Computed properties of KRbMg2As2 (P4mm)

This crystal was derived from KNaMg2As2 (P4mm) by replacing Na by Rb.

How was it computed?
Structure relaxed by r2SCAN in the program VASP. Also run on that structure: the hybrid HSE06 (VASP).

Computing times, on virtual CPUs of a shared AMD EPYC server
Method | k-points | One run
r2SCAN (VASP) | 6×6×3 | not given
r2SCAN+D3(BJ) (GPAW) | 6×6×3 | 2.3 min on 2 CPUs
rMGGAC (VASP) | 6×6×3 | not given
HSE06 (VASP) | 3×3×2 | not given
M06-HF (VASP) | 3×3×2 | not given
One run is the wall time to compute the 6-atom cell from scratch, at fixed geometry with those k-points, plus any analysis of its bands, orbitals and charges, which differs between methods.

For the thermal conductivity, force constants were fitted to randomly displaced supercells, with k-meshes of their own, for the phonons' Boltzmann equation with three-phonon, four-phonon and isotope scattering. The crystal is perfect, ordered and at its 0 K volume, and conduction and scattering by electrons are left out. With r2SCAN or PBEsol, half of about 90 measured crystals came within a fifth and nine in ten within a factor of 2, not counting the softest and most anharmonic, for which no value is given. Where no program gave Born charges under r2SCAN, PBEsol's were used, which in eleven tests changed a value by up to 4%. A random alloy can conduct several times less than an ordered one, and tens of times less if its masses differ widely. A learned potential lacks long-range dipole forces, and is typically 10 to 25% from DFT.

What does the calculation predict?
Band gap (eV): r2SCAN gives 1.66, HSE06 gives 1.84
Formation energy (eV/atom): r2SCAN gives −0.841
Volume per atom (Å³): r2SCAN gives 27.80
Mean lattice thermal conductivity at 300 K (W/(m K)): r2SCAN gives 3.05

In r2SCAN the gap is indirect; the valence edge is mainly As p; the conduction edge is mainly As s. M06-HF typically makes a semiconductor's gap 4.5 eV too wide. The hybrid M06-HF in the program VASP disagrees on the band gap, giving 5.61 eV. All-electron PBEsol in the program FLEUR disagrees on the band gap, giving 1.03 eV.

What is known of its stability?
At 0 K, r2SCAN finds no imaginary vibration at the zone centre.

Where are the atoms?
data_KRbMg2As2
_symmetry_space_group_name_H-M 'P4mm'
_symmetry_Int_Tables_number 99
_cell_length_a 4.573
_cell_length_b 4.573
_cell_length_c 7.975
_cell_angle_alpha 90
_cell_angle_beta 90
_cell_angle_gamma 90
loop_
_atom_site_label
_atom_site_fract_x
_atom_site_fract_y
_atom_site_fract_z
Rb1 0.5 0.5 0.2748
Mg1 0 0.5 0.6384
K1 0 0 0.9866
As1 0 0 0.4558
As2 0.5 0.5 0.823